Crystal record: Sr2HgAs2 (Cmc21)

This crystal was modelled from Sr2CdAs2 (Cmc21) by replacing Cd by Hg.

How was it computed?
We optimised the atoms and lattice with plane-wave HSE06 in our DFT code, keeping the symmetry. We then ran r2SCAN+D4+SOC (our DFT code) on the result. For comparison we relaxed it with r2SCAN (our DFT code).

Computing times, on virtual CPUs of a shared Intel Xeon server
Method | k-points | One run
HSE06 (our DFT code) | 4×2×4 | 2.6 min on 2 CPUs
r2SCAN (our DFT code) | 6×4×6 | 3.7 min on 1 CPU
r2SCAN+D4+SOC (our DFT code) | 6×4×6 | 3.5 min on 4 CPUs
One run is the wall time to compute the 10-atom cell from scratch, at fixed geometry with those k-points, plus any analysis of its bands, orbitals and charges, which differs between methods. Semilocal runs correct the energies, forces and stresses of HSE06 (our DFT code) for a coarse k-mesh, and a single run's time leaves them out.

The HSE06 k-mesh is coarse, which can put its gap about 0.05 eV off.

Where are the atoms?
The crystal is orthorhombic (Cmc21). Its primitive cell in extended XYZ format, in Å:
10
Lattice="4.4624 0 0 0 0 7.6493 2.2312 -8.4765 0" pbc="T T T"
As 2.231 -5.502 1.911
As 4.462 -2.975 5.736
As 2.231 -1.092 2.222
As 4.462 -7.384 6.046
Sr 2.231 -7.916 3.801
Sr 4.462 -0.561 7.626
Sr 2.231 -5.04 6.465
Sr 4.462 -3.437 2.64
Hg 2.231 -1.633 5.015
Hg 4.462 -6.844 1.19

What is known of its stability?
At 0 K, HSE06 finds no imaginary vibration at the zone centre.

What does the calculation predict?
Band gap (eV): HSE06 gives 0.66, r2SCAN gives 0.40, r2SCAN+D4+SOC gives 0.37
Formation energy (eV/atom): HSE06 gives −1.012, r2SCAN gives −1.070
Volume per atom (Å³): HSE06 gives 28.93, r2SCAN gives 28.91
Harmonic-mean electron mass (m_e): r2SCAN gives 0.095, r2SCAN+D4+SOC gives 0.093
Harmonic-mean hole mass (m_e): r2SCAN gives 0.21, r2SCAN+D4+SOC gives 0.19

In HSE06 the gap is direct. Local-orbital PBEsol in the program CP2K disagrees on the band gap, giving 0.05 eV. SG4 typically makes a semiconductor's gap 1.2 eV too narrow. SG4 in the program VASP disagrees on the band gap, giving 0.09 eV.